Relaxed structures: CuCNS

In CuCNS, one S atom in 8 was replaced by Te, I or Bi. All runs used one cell of 32 atoms, in which the atoms and the lattice relaxed.

CuCNS (P63mc), relaxed in r2SCAN+D3(BJ)-ATM:
{"group": "P6_3mc", "cell": {"a": 3.759, "c": 10.901}, "sites": [["C", "2b", "1/3", "2/3", 0.7203], ["Cu", "2b", "1/3", "2/3", 0.9994], ["N", "2b", "1/3", "2/3", 0.8271], ["S", "2b", "1/3", "2/3", 0.5681]]}

Te substituting for S in CuCNS (P63mc), 1 in 8, relaxed in r2SCAN:
{"group": "P3m1", "cell": {"a": 7.722, "c": 10.978}, "sites": [["C", "1a", 0, 0, 0.2621], ["C", "1c", "2/3", "1/3", 0.7801], ["C", "3d", 0.1783, 0.3566, 0.782], ["C", "3d", 0.5013, 0.0026, 0.2796], ["Cu", "1a", 0, 0, 0.9847], ["Cu", "1c", "2/3", "1/3", 0.5014], ["Cu", "3d", 0.1843, 0.3685, 0.5046], ["Cu", "3d", 0.5006, 0.0012, 0.0013], ["N", "1a", 0, 0, 0.1565], ["N", "1c", "2/3", "1/3", 0.6739], ["N", "3d", 0.1853, 0.3706, 0.6762], ["N", "3d", 0.5015, 0.0029, 0.1734], ["S", "1c", "2/3", "1/3", 0.9319], ["S", "3d", 0.1684, 0.3368, 0.9328], ["S", "3d", 0.5025, 0.005, 0.431], ["Te", "1a", 0, 0, 0.4473]]}

Te substituting for S in CuCNS (P63mc), 1 in 8, relaxed in PBEsol:
{"group": "P3m1", "cell": {"a": 7.652, "c": 10.926}, "sites": [["C", "1a", 0, 0, 0.2627], ["C", "1c", "2/3", "1/3", 0.7801], ["C", "3d", 0.1782, 0.3565, 0.7821], ["C", "3d", 0.5013, 0.0026, 0.2794], ["Cu", "1a", 0, 0, 0.9853], ["Cu", "1c", "2/3", "1/3", 0.5014], ["Cu", "3d", 0.1851, 0.3701, 0.5047], ["Cu", "3d", 0.5006, 0.0012, 0.001], ["N", "1a", 0, 0, 0.1559], ["N", "1c", "2/3", "1/3", 0.6728], ["N", "3d", 0.1851, 0.3701, 0.6752], ["N", "3d", 0.5014, 0.0029, 0.1721], ["S", "1c", "2/3", "1/3", 0.933], ["S", "3d", 0.1684, 0.3367, 0.934], ["S", "3d", 0.5027, 0.0055, 0.4319], ["Te", "1a", 0, 0, 0.4482]]}

Te substituting for S in CuCNS (P63mc), 1 in 8, relaxed in r2SCAN+D3(BJ)-ATM:
{"group": "P3m1", "cell": {"a": 7.661, "c": 10.964}, "sites": [["C", "1a", 0, 0, 0.2628], ["C", "1c", "2/3", "1/3", 0.7799], ["C", "3d", 0.1782, 0.3564, 0.7821], ["C", "3d", 0.5013, 0.0026, 0.2793], ["Cu", "1a", 0, 0, 0.9854], ["Cu", "1c", "2/3", "1/3", 0.5015], ["Cu", "3d", 0.1849, 0.3698, 0.5049], ["Cu", "3d", 0.5007, 0.0014, 0.0012], ["N", "1a", 0, 0, 0.157], ["N", "1c", "2/3", "1/3", 0.6736], ["N", "3d", 0.1855, 0.371, 0.6763], ["N", "3d", 0.5014, 0.0029, 0.1731], ["S", "1c", "2/3", "1/3", 0.9316], ["S", "3d", 0.1683, 0.3367, 0.9329], ["S", "3d", 0.5027, 0.0054, 0.4306], ["Te", "1a", 0, 0, 0.4479]]}

I substituting for S in CuCNS (P63mc), 1 in 8, spin-polarized, relaxed in r2SCAN:
{"group": "P3m1", "cell": {"a": 7.706, "c": 11.09}, "sites": [["C", "1a", 0, 0, 0.2492], ["C", "1c", "2/3", "1/3", 0.7787], ["C", "3d", 0.1847, 0.3694, 0.7832], ["C", "3d", 0.5013, 0.0027, 0.2772], ["Cu", "1a", 0, 0, 0.9747], ["Cu", "1c", "2/3", "1/3", 0.5026], ["Cu", "3d", 0.1992, 0.3984, 0.509], ["Cu", "3d", 0.5008, 0.0016, 0.0018], ["I", "1a", 0, 0, 0.4825], ["N", "1a", 0, 0, 0.1446], ["N", "1c", "2/3", "1/3", 0.6735], ["N", "3d", 0.1955, 0.3909, 0.6791], ["N", "3d", 0.5019, 0.0037, 0.1722], ["S", "1c", "2/3", "1/3", 0.9291], ["S", "3d", 0.169, 0.3381, 0.9318], ["S", "3d", 0.504, 0.008, 0.4275]]}

I substituting for S in CuCNS (P63mc), 1 in 8, spin-polarized, relaxed in PBEsol:
{"group": "P3m1", "cell": {"a": 7.634, "c": 11.034}, "sites": [["C", "1a", 0, 0, 0.249], ["C", "1c", "2/3", "1/3", 0.7792], ["C", "3d", 0.1846, 0.3692, 0.7832], ["C", "3d", 0.5013, 0.0027, 0.2775], ["Cu", "1a", 0, 0, 0.9743], ["Cu", "1c", "2/3", "1/3", 0.5028], ["Cu", "3d", 0.1974, 0.3947, 0.5089], ["Cu", "3d", 0.5007, 0.0014, 0.0018], ["I", "1a", 0, 0, 0.4812], ["N", "1a", 0, 0, 0.1434], ["N", "1c", "2/3", "1/3", 0.6728], ["N", "3d", 0.1945, 0.3889, 0.6778], ["N", "3d", 0.5018, 0.0035, 0.1713], ["S", "1c", "2/3", "1/3", 0.9308], ["S", "3d", 0.1692, 0.3385, 0.9329], ["S", "3d", 0.5041, 0.0082, 0.4289]]}

I substituting for S in CuCNS (P63mc), 1 in 8, spin-polarized, relaxed in r2SCAN+D3(BJ)-ATM:
{"group": "P3m1", "cell": {"a": 7.644, "c": 11.075}, "sites": [["C", "1a", 0, 0, 0.2504], ["C", "1c", "2/3", "1/3", 0.7783], ["C", "3d", 0.1845, 0.369, 0.7834], ["C", "3d", 0.5014, 0.0028, 0.2768], ["Cu", "1a", 0, 0, 0.9758], ["Cu", "1c", "2/3", "1/3", 0.5025], ["Cu", "3d", 0.1996, 0.3993, 0.5093], ["Cu", "3d", 0.501, 0.0021, 0.0016], ["I", "1a", 0, 0, 0.4837], ["N", "1a", 0, 0, 0.1458], ["N", "1c", "2/3", "1/3", 0.673], ["N", "3d", 0.1955, 0.391, 0.6792], ["N", "3d", 0.502, 0.004, 0.1717], ["S", "1c", "2/3", "1/3", 0.9287], ["S", "3d", 0.169, 0.3379, 0.9319], ["S", "3d", 0.5042, 0.0085, 0.427]]}

Bi substituting for S in CuCNS (P63mc), 1 in 8, spin-polarized, relaxed in r2SCAN:
{"group": "P3m1", "cell": {"a": 7.72, "c": 11.008}, "sites": [["Bi", "1a", 0, 0, 0.4605], ["C", "1a", 0, 0, 0.2588], ["C", "1c", "2/3", "1/3", 0.7798], ["C", "3d", 0.1818, 0.3636, 0.7823], ["C", "3d", 0.5015, 0.003, 0.2786], ["Cu", "1a", 0, 0, 0.9825], ["Cu", "1c", "2/3", "1/3", 0.5017], ["Cu", "3d", 0.0001, 0.5001, 0.0013], ["Cu", "3d", 0.1915, 0.383, 0.5054], ["N", "1a", 0, 0, 0.1533], ["N", "1c", "2/3", "1/3", 0.6739], ["N", "3d", 0.1914, 0.3829, 0.6771], ["N", "3d", 0.5016, 0.0033, 0.1729], ["S", "1c", "2/3", "1/3", 0.9312], ["S", "3d", 0.1683, 0.3365, 0.9323], ["S", "3d", 0.5034, 0.0068, 0.4299]]}

Bi substituting for S in CuCNS (P63mc), 1 in 8, spin-polarized, relaxed in PBEsol:
{"group": "P3m1", "cell": {"a": 7.645, "c": 10.961}, "sites": [["Bi", "1a", 0, 0, 0.461], ["C", "1a", 0, 0, 0.2598], ["C", "1c", "2/3", "1/3", 0.7797], ["C", "3d", 0.1817, 0.3635, 0.7825], ["C", "3d", 0.5017, 0.0034, 0.2782], ["Cu", "1a", 0, 0, 0.9835], ["Cu", "1c", "2/3", "1/3", 0.5017], ["Cu", "3d", 0.1935, 0.387, 0.506], ["Cu", "3d", 0.5001, 0.0002, 0.0009], ["N", "1a", 0, 0, 0.1532], ["N", "1c", "2/3", "1/3", 0.6727], ["N", "3d", 0.1911, 0.3822, 0.6762], ["N", "3d", 0.5017, 0.0035, 0.1713], ["S", "1c", "2/3", "1/3", 0.9321], ["S", "3d", 0.1682, 0.3364, 0.9335], ["S", "3d", 0.5039, 0.0078, 0.4304]]}

Bi substituting for S in CuCNS (P63mc), 1 in 8, spin-polarized, relaxed in r2SCAN+D3(BJ)-ATM:
{"group": "P3m1", "cell": {"a": 7.658, "c": 10.995}, "sites": [["Bi", "1a", 0, 0, 0.4616], ["C", "1a", 0, 0, 0.2598], ["C", "1c", "2/3", "1/3", 0.7795], ["C", "3d", 0.1817, 0.3634, 0.7824], ["C", "3d", 0.5015, 0.003, 0.2782], ["Cu", "1a", 0, 0, 0.9834], ["Cu", "1c", "2/3", "1/3", 0.5017], ["Cu", "3d", 0.1926, 0.3852, 0.5058], ["Cu", "3d", 0.5001, 0.0002, 0.0011], ["N", "1a", 0, 0, 0.1542], ["N", "1c", "2/3", "1/3", 0.6735], ["N", "3d", 0.1917, 0.3834, 0.6772], ["N", "3d", 0.5016, 0.0031, 0.1724], ["S", "1c", "2/3", "1/3", 0.9308], ["S", "3d", 0.1682, 0.3363, 0.9324], ["S", "3d", 0.5037, 0.0074, 0.4293]]}
